Relaxed structures: Pd2As

In Pd2As, one As atom in 9 (site 1 of 2) was replaced by Si or P. All runs used one cell of 27 atoms, in which the atoms and the lattice relaxed.

Si substituting for As (site 1 of 2) in Pd2As (P31m), 1 in 9, relaxed in r2SCAN (VASP):
{"group": "R3", "cell": {"a": 11.518, "c": 10.98}, "sites": [["As", "3a", 0, 0, 0.6757], ["As", "3a", 0, 0, 0.9934], ["As", "9b", 0.0037, 0.3343, 0.6709], ["As", "9b", 0.0105, 0.6696, 0.1666], ["Pd", "9b", 0.0821, 0.5751, 0.6612], ["Pd", "9b", 0.0864, 0.8413, 0.6769], ["Pd", "9b", 0.0897, 0.573, 0.9948], ["Pd", "9b", 0.1782, 0.0669, 0.4953], ["Pd", "9b", 0.1837, 0.0697, 0.1656], ["Pd", "9b", 0.1901, 0.4508, 0.5033], ["Si", "3a", 0, 0, 0.3272]]}

Si substituting for As (site 1 of 2) in Pd2As (P31m), 1 in 9, relaxed in PBEsol (VASP):
{"group": "R3", "cell": {"a": 11.585, "c": 10.533}, "sites": [["As", "3a", 0, 0, 0.6767], ["As", "3a", 0, 0, 0.9943], ["As", "9b", 0, 0.3354, 0.3358], ["As", "9b", 0.009, 0.6693, 0.1664], ["Pd", "9b", 0.0842, 0.5737, 0.6614], ["Pd", "9b", 0.0886, 0.8451, 0.676], ["Pd", "9b", 0.0917, 0.5733, 0.9953], ["Pd", "9b", 0.1846, 0.0695, 0.4967], ["Pd", "9b", 0.1893, 0.0721, 0.1656], ["Pd", "9b", 0.1957, 0.4529, 0.5032], ["Si", "3a", 0, 0, 0.3279]]}

P substituting for As (site 1 of 2) in Pd2As (P31m), 1 in 9, relaxed in r2SCAN (VASP):
{"group": "R3", "cell": {"a": 11.514, "c": 10.979}, "sites": [["As", "3a", 0, 0, 0.6667], ["As", "3a", 0, 0, 0.9894], ["As", "9b", 0.0001, 0.6609, 0.8338], ["As", "9b", 0.0022, 0.3351, 0.3357], ["P", "3a", 0, 0, 0.3223], ["Pd", "9b", 0.0841, 0.8522, 0.337], ["Pd", "9b", 0.0856, 0.5749, 0.6606], ["Pd", "9b", 0.0864, 0.841, 0.6713], ["Pd", "9b", 0.1888, 0.0693, 0.1643], ["Pd", "9b", 0.1965, 0.4559, 0.4995], ["Pd", "9b", 0.2, 0.4621, 0.1717]]}

P substituting for As (site 1 of 2) in Pd2As (P31m), 1 in 9, relaxed in PBEsol (VASP):
{"group": "R3", "cell": {"a": 11.495, "c": 10.711}, "sites": [["As", "3a", 0, 0, 0.0047], ["As", "3a", 0, 0, 0.3242], ["As", "9b", 0.0014, 0.3347, 0.6677], ["As", "9b", 0.0067, 0.6721, 0.5003], ["P", "3a", 0, 0, 0.6622], ["Pd", "9b", 0.0858, 0.5749, 0.9941], ["Pd", "9b", 0.0862, 0.8521, 0.6678], ["Pd", "9b", 0.0876, 0.8425, 0.0058], ["Pd", "9b", 0.1902, 0.07, 0.4979], ["Pd", "9b", 0.1972, 0.4552, 0.8333], ["Pd", "9b", 0.1985, 0.0706, 0.8361]]}
